Tetragonal MnCuTe2 from first principles

MnCuTe2 was built from SnCuSe2 (P4/mmm; itself made from AgSnS2 by substitution) by replacing Sn by Pb, then replacing Se by Te, then replacing Pb by Mn.

Structure relaxed by PBEsol in the program Quantum ESPRESSO. Also run on that structure: r2SCAN (our DFT code). Relaxed separately: the machine-learned potential PET-OMat-S.

Computing times, on virtual CPUs of a shared Intel Xeon (Granite Rapids) server
Method | k-points | One run
PBEsol (Quantum ESPRESSO) | 8×8×6 | 1.7 min on 4 CPUs
r2SCAN (our DFT code) | 8×8×6 | not given
PET-OMat-S | n/a | under 1 s on 1 CPU
One run is the wall time to compute the 4-atom cell from scratch, at fixed geometry with those k-points, plus any analysis of its bands, orbitals and charges, which differs between methods.

A machine-learned potential finds that this structure, once disturbed, distorts and gains at least 9 meV per atom. The formation energy's elemental references include antiferromagnetic fcc Mn. The spins were started parallel, and another order may lie lower.

Method | Formation energy (eV/atom) | Spin moment per atom (μB) | Volume per atom (Å³) | Bulk modulus (GPa)
PBEsol | 0.044 | 1.02 | 20.87 | n/a
PET-OMat-S | −0.034 | n/a | 22.11 | 55
r2SCAN | n/a | 1.09 | n/a | n/a

It has no band gap in PBEsol, and the states at the Fermi level are mainly Te p and Mn d.

At 0 K, PET-OMat-S finds it unstable, with imaginary vibration in a supercell of 32 atoms (down to 51i cm⁻¹). In PBEsol it is unstable against its elements.

data_MnCuTe2
_symmetry_space_group_name_H-M 'P4/mmm'
_symmetry_Int_Tables_number 123
_cell_length_a 3.885
_cell_length_b 3.885
_cell_length_c 5.531
_cell_angle_alpha 90
_cell_angle_beta 90
_cell_angle_gamma 90
loop_
_atom_site_label
_atom_site_fract_x
_atom_site_fract_y
_atom_site_fract_z
Cu1 0 0 0
Te1 0 0 0.5
Te2 0.5 0.5 0
Mn1 0.5 0.5 0.5